Relaxed structures: Ge3N4

One point defect at a time was put into Ge3N4: N vacancy (site 1 of 2); Ge vacancy; Cu interstitial. The perfect cell has 28 atoms. Its lattice was held, and the atoms relaxed.

A neutral N vacancy (site 1 of 2) in Ge3N4 (P63/m), 28-atom cell, spin-polarized, relaxed in PBE (VASP):
{"group": "P-6", "cell": {"a": 8.122, "c": 6.222}, "sites": [["Ge", "3j", 0.2621, 0.1607, 0], ["Ge", "3k", 0.2475, 0.1524, 0.5], ["Ge", "6l", 0.0726, 0.5075, 0.2506], ["N", "1a", 0, 0, 0], ["N", "2h", "1/3", "2/3", 0.2502], ["N", "3j", 0.3716, 0.007, 0], ["N", "3k", 0.373, 0.0096, 0.5], ["N", "6l", 0.3296, 0.3016, 0.2507]]}
